Relaxed structures: RuRh8

In RuRh8, a fraction x of the Rh atoms was replaced by Co. Every composition used one cell of 9 atoms with 8 of these sites, and the atoms and the lattice relaxed.

RuRh8 (I4/mmm), relaxed in PBEsol (VASP):
{"group": "I4/mmm", "cell": {"a": 8.016, "c": 3.774}, "sites": [["Rh", "8h", 0.1642, 0.1642, 0.5], ["Rh", "8i", 0, 0.3315, 0], ["Ru", "2a", 0, 0, 0]]}
